Computed properties of IrCu3Al4 (P4/mmm)

IrCu3Al4 was modelled from PtNi3Al4 (P4/mmm) by replacing Pt by Ir, then replacing Ni by Cu.

How was it computed?
PBE: plane-wave DFT (GPAW), gave the structure
PET-OMat-S: machine-learned potential, relaxed for itself
PBEsol: plane-wave DFT (VASP), relaxed for itself

Computing times, on virtual CPUs of a shared server
Method | k-points | One run
PBE (GPAW) | 13×13×3 | 1.9 min on 2 CPUs
PBEsol (VASP) | 13×13×3 | not given
r2SCAN+rVV10 (VASP) | 13×13×3 | not given
PET-OMat-S | n/a | under 1 s on 1 CPU
One run is the wall time to compute the 8-atom cell from scratch, at fixed geometry with those k-points, plus any analysis of its bands, orbitals and charges, which differs between methods.

A machine-learned potential finds that this structure, once disturbed, distorts and gains at least 5 meV per atom. The density of states is a broadened average over interpolated bands, and can be 20% or more from the value at the Fermi level itself.

Where are the atoms?
data_IrCu3Al4
_symmetry_space_group_name_H-M 'P4/mmm'
_symmetry_Int_Tables_number 123
_cell_length_a 3.059
_cell_length_b 3.059
_cell_length_c 11.568
_cell_angle_alpha 90
_cell_angle_beta 90
_cell_angle_gamma 90
loop_
_atom_site_label
_atom_site_fract_x
_atom_site_fract_y
_atom_site_fract_z
Al1 0 0 0.1276
Al2 0 0 0.3756
Cu1 0.5 0.5 0.2548
Cu2 0.5 0.5 0.5
Ir1 0.5 0.5 0

What is known of its stability?
At 0 K, local-orbital PBE in the program SIESTA finds no imaginary vibration at the zone centre, though PET-OMat-S finds it unstable, with imaginary vibration in a supercell of 32 atoms (down to 61i cm⁻¹).

What does the calculation predict?
Formation energy (eV/atom): PBE gives −0.353, PET-OMat-S gives −0.371, PBEsol gives −0.373
Volume per atom (Å³): PBE gives 13.53, PET-OMat-S gives 13.36, PBEsol gives 13.05
Bulk modulus (GPa): PET-OMat-S gives 139
Density of states at E_F (states/eV per atom): PBE gives 0.37, PBEsol gives 0.34
Highest phonon at Γ (cm⁻¹): PET-OMat-S gives 369

It has no band gap in PBE.